Computed properties of Pt2ZnSn (F-43m)

Pt2ZnSn was built from Pd2ZnGe (F-43m; itself made from Li2ZnGe by substitution) by replacing Ge by Sn, then replacing Pd by Pt.

We optimised the atoms and lattice with plane-wave PBEsol in VASP, keeping the symmetry. For comparison we relaxed it with the machine-learned potential PET-OMat-S, r2SCAN (GPAW) and LDA (GPAW).

Computing times, on virtual CPUs of a shared server
Method | k-points | One run
PBEsol (VASP) | 10×10×10 | not given
LDA (GPAW) | 10×10×10 | 84 s on 2 CPUs
r2SCAN (GPAW) | 10×10×10 | 1.8 min on 2 CPUs
PET-OMat-S | n/a | under 1 s on 1 CPU
One run is the wall time to compute the 4-atom cell from scratch, at fixed geometry with those k-points, plus any analysis of its bands, orbitals and charges, which differs between methods.

A machine-learned potential finds that this structure, once disturbed, distorts and gains at least 199 meV per atom. The density of states is a broadened average over interpolated bands, and can be 20% or more from the value at the Fermi level itself. The Fermi velocity is from interpolated bands, which at times puts it 10 to 20% too low.

The crystal is cubic (F-43m). Its primitive cell in extended XYZ format, in Å:
4
Lattice="0 3.1944 3.1944 3.1944 0 3.1944 3.1944 3.1944 0" pbc="T T T"
Zn 1.597 1.597 1.597
Sn 3.194 3.194 3.194
Pt 4.792 4.792 4.792
Pt 0 0 0

Formation energy (eV/atom): PBEsol gives −0.176, PET-OMat-S gives −0.171, LDA gives −0.166
Volume per atom (Å³): PBEsol gives 16.30, PET-OMat-S gives 17.11, r2SCAN gives 16.55, LDA gives 15.83
Density of states at E_F (states/eV per atom): PBEsol gives 0.50, r2SCAN gives 0.45, LDA gives 0.48
Highest phonon at Γ (cm⁻¹): PBEsol gives 162, PET-OMat-S gives 149, r2SCAN gives 156
Mean Fermi velocity (10⁵ m/s): PBEsol gives 6.8, r2SCAN gives 7.5, LDA gives 7.0

It has no band gap in PBEsol.

At 0 K, PBEsol finds it unstable against strain, though PBEsol in the program GPAW finds no imaginary vibration at the zone centre.